Relaxed structures: CoSn2

In CoSn2, every Co atom was replaced by Ni, Ru or Rh. Each began in the structure of CoSn2, and the atoms and the lattice relaxed within its symmetry.

NiSn2 (I4/mcm), relaxed in r2SCAN+rVV10:
{"group": "I4/mcm", "cell": {"a": 6.348, "c": 5.508}, "sites": [["Ni", "4a", 0, 0, 0.25], ["Sn", "8h", 0.167, 0.333, 0.5]]}

RhSn2 (I4/mcm), held on the lattice of CoSn2, relaxed in r2SCAN:
{"group": "I4/mcm", "cell": {"a": 6.306, "c": 5.436}, "sites": [["Rh", "4a", 0, 0, 0.25], ["Sn", "8h", 0.1603, 0.3397, 0.5]]}

RhSn2 (I4/mcm), held on the lattice of CoSn2, relaxed in PBEsol:
{"group": "I4/mcm", "cell": {"a": 6.274, "c": 5.406}, "sites": [["Rh", "4a", 0, 0, 0.25], ["Sn", "8h", 0.16, 0.34, 0.5]]}

RhSn2 (I4/mcm), held on the lattice of CoSn2, relaxed in r2SCAN+rVV10:
{"group": "I4/mcm", "cell": {"a": 6.281, "c": 5.409}, "sites": [["Rh", "4a", 0, 0, 0.25], ["Sn", "8h", 0.1601, 0.3399, 0.5]]}
